Relaxed structures: Th7Te12

One point defect at a time was put into Th7Te12: Te vacancy (site 1 of 4); Te vacancy (site 3 of 4). The perfect cell has 38 atoms. Its lattice was held, and the atoms relaxed.

Th7Te12 (P-6), relaxed in r2SCAN:
{"group": "P-6", "cell": {"a": 12.568, "c": 4.384}, "sites": [["Te", "3j", 0.0084, 0.7527, 0], ["Te", "3j", 0.1334, 0.5086, 0], ["Te", "3k", 0.2175, 0.0039, 0.5], ["Te", "3k", 0.5226, 0.3861, 0.5], ["Th", "1a", 0, 0, 0], ["Th", "3j", 0.4372, 0.1601, 0], ["Th", "3k", 0.1637, 0.7118, 0.5]]}

Th7Te12 (P-6), relaxed in PBEsol:
{"group": "P-6", "cell": {"a": 12.411, "c": 4.284}, "sites": [["Te", "3j", 0.2548, 0.2476, 0], ["Te", "3j", 0.508, 0.1334, 0], ["Te", "3k", 0.0024, 0.2155, 0.5], ["Te", "3k", 0.1374, 0.6159, 0.5], ["Th", "1a", 0, 0, 0], ["Th", "3j", 0.1584, 0.4368, 0], ["Th", "3k", 0.4522, 0.289, 0.5]]}

A neutral Te vacancy (site 1 of 4) in Th7Te12 (P-6), 38-atom cell, relaxed in r2SCAN:
37
Lattice="0 0 8.7689 12.5681 0 0 -6.2841 10.8843 0" pbc="T T T"
Te 9.391 0.089 0
Te 5.518 1.449 0
Te 8.537 4.069 0
Th -0.721 4.767 0
Te 4.756 5.355 0
Th 2.499 7.866 0
Te 7.789 8.095 0
Th -1.791 9.133 0
Th 6.271 10.87 0
Te 2.603 0.081 2.088
Te -1.16 2.35 2.127
Te 1.572 5.595 2.121
Th 7.9 1.775 2.187
Th 3.859 3.157 2.162
Th 7.068 5.958 2.193
Te -2.14 6.676 2.19
Te 4.889 8.554 2.193
Te 0.562 9.387 2.207
Th 0.012 0.022 4.384
Te 9.414 0.093 4.384
Te 5.516 1.46 4.384
Te 1.691 2.714 4.384
Te 8.56 4.059 4.384
Th -0.702 4.781 4.384
Te 4.758 5.34 4.384
Th 2.51 7.827 4.384
Te 7.799 8.126 4.384
Th -1.793 9.156 4.384
Th 7.9 1.775 6.581
Te -1.16 2.35 6.642
Th 3.859 3.157 6.607
Te 1.572 5.595 6.648
Th 7.068 5.958 6.576
Te -2.14 6.676 6.579
Te 4.889 8.554 6.576
Te 0.562 9.387 6.562
Te 2.603 0.081 6.681

A neutral Te vacancy (site 1 of 4) in Th7Te12 (P-6), 38-atom cell, relaxed in PBEsol:
37
Lattice="0 0 8.5687 12.411 0 0 -6.2055 10.7482 0" pbc="T T T"
Th 0.011 0.009 0
Te 9.293 0.074 0
Te 5.444 1.441 0
Te 8.441 4.016 0
Th -0.718 4.682 0
Te 4.697 5.295 0
Th 2.495 7.759 0
Te 7.701 8.008 0
Th -1.767 9.048 0
Te 2.577 0.079 2.057
Th 7.797 1.746 2.136
Te -1.175 2.302 2.089
Th 3.788 3.124 2.112
Te 1.53 5.529 2.091
Th 6.985 5.878 2.141
Te -2.109 6.616 2.139
Te 4.857 8.451 2.14
Te 0.576 9.259 2.161
Th 0.003 0.003 4.284
Te 9.297 0.07 4.284
Te 5.444 1.472 4.284
Te 1.639 2.673 4.284
Te 8.445 4.002 4.284
Th -0.739 4.693 4.284
Te 4.708 5.264 4.284
Th 2.519 7.709 4.284
Te 7.711 8.021 4.284
Th -1.792 9.104 4.284
Th 7.797 1.746 6.432
Th 6.985 5.878 6.428
Te -2.109 6.616 6.43
Te 4.857 8.451 6.429
Te 0.576 9.259 6.408
Te 2.577 0.079 6.511
Te -1.175 2.302 6.48
Th 3.788 3.124 6.457
Te 1.53 5.529 6.478

A neutral Te vacancy (site 3 of 4) in Th7Te12 (P-6), 38-atom cell, relaxed in r2SCAN:
37
Lattice="0 0 8.7689 12.5681 0 0 -6.2841 10.8843 0" pbc="T T T"
Th 2.539 7.938 0.032
Th -1.743 9.14 0.02
Te 9.536 0.239 0.127
Te 1.467 2.653 0.122
Te 8.592 4.039 0.069
Th 7.719 1.756 2.192
Th 3.815 3.113 2.192
Te 1.571 5.714 2.192
Th 7.006 5.911 2.192
Te -2.144 6.669 2.192
Te 4.923 8.539 2.192
Te 0.589 9.421 2.192
Te -3.576 10.792 2.192
Te 9.536 0.239 4.258
Te 1.467 2.653 4.262
Te 8.592 4.039 4.315
Te 5.498 1.477 4.439
Te 4.725 5.311 4.407
Th 2.539 7.938 4.352
Te 7.838 7.993 4.392
Th -1.743 9.14 4.364
Th -0.69 4.954 4.468
Th 6.361 10.7 4.641
Th 7.968 1.777 6.577
Te -1.339 2.506 6.577
Th 3.696 3.119 6.577
Te 1.608 5.741 6.577
Th 7.077 5.881 6.577
Te -2.139 6.766 6.577
Te 4.857 8.476 6.577
Te 0.651 9.456 6.577
Te -3.525 10.816 6.577
Th 6.361 10.7 8.512
Te 5.498 1.477 8.715
Th -0.69 4.954 8.686
Te 4.725 5.311 8.746
Te 7.838 7.993 8.761

A neutral Te vacancy (site 3 of 4) in Th7Te12 (P-6), 38-atom cell, relaxed in PBEsol:
37
Lattice="0 0 8.5687 12.411 0 0 -6.2055 10.7482 0" pbc="T T T"
Te 8.495 3.977 0.048
Th 2.527 7.827 0.023
Th -1.738 9.051 0.014
Te 9.4 0.197 0.114
Te 1.475 2.63 0.111
Th 7.644 1.735 2.142
Th 3.79 3.101 2.142
Te 1.531 5.633 2.142
Th 6.942 5.833 2.142
Te -2.124 6.605 2.142
Te 4.891 8.45 2.142
Te 0.588 9.287 2.142
Te -3.569 10.691 2.142
Te 9.4 0.197 4.17
Te 1.475 2.63 4.173
Te 8.495 3.977 4.237
Te 5.42 1.463 4.339
Te 4.676 5.273 4.304
Th 2.527 7.827 4.261
Te 7.748 7.914 4.29
Th -1.738 9.051 4.27
Th -0.713 4.837 4.354
Th 6.273 10.593 4.394
Th 7.842 1.731 6.427
Te -1.303 2.374 6.427
Th 3.661 3.105 6.427
Te 1.563 5.663 6.427
Th 7.003 5.804 6.427
Te -2.115 6.685 6.427
Te 4.854 8.413 6.427
Te 0.632 9.31 6.427
Te -3.542 10.71 6.427
Te 5.42 1.463 8.514
Th -0.713 4.837 8.499
Te 4.676 5.273 8.549
Th 6.273 10.593 8.459
Te 7.748 7.914 8.563
